Relaxed structures: LiBiZr2Se6

In LiBiZr2Se6 at 2 GPa, every Bi atom was replaced by Al or Sb. Each began in the structure of LiBiZr2Se6, and the atoms and the lattice relaxed at 2 GPa within its symmetry.

LiAlZr2Se6 (Pmm2), at 2 GPa, relaxed in PBEsol (VASP):
{"group": "Pmm2", "cell": {"a": 3.969, "b": 10.253, "c": 6.257}, "sites": [["Al", "1a", 0, 0, 0.5836], ["Li", "1b", 0, 0.5, 0.8929], ["Se", "1c", 0.5, 0, 0.8065], ["Se", "1d", 0.5, 0.5, 0.463], ["Se", "2g", 0, 0.1867, 0.3601], ["Se", "2h", 0.5, 0.3317, 0.9752], ["Zr", "2h", 0.5, 0.2696, 0.6015]]}

LiSbZr2Se6 (Pmm2), at 2 GPa, relaxed in PBEsol (VASP):
{"group": "Pmm2", "cell": {"a": 5.063, "b": 10.243, "c": 5.227}, "sites": [["Li", "1b", 0, 0.5, 0.714], ["Sb", "1a", 0, 0, 0.8527], ["Se", "1c", 0.5, 0, 0.6243], ["Se", "1d", 0.5, 0.5, 0.5445], ["Se", "2g", 0, 0.1918, 0.5073], ["Se", "2h", 0.5, 0.2557, 0.9852], ["Zr", "2h", 0.5, 0.2528, 0.4496]]}
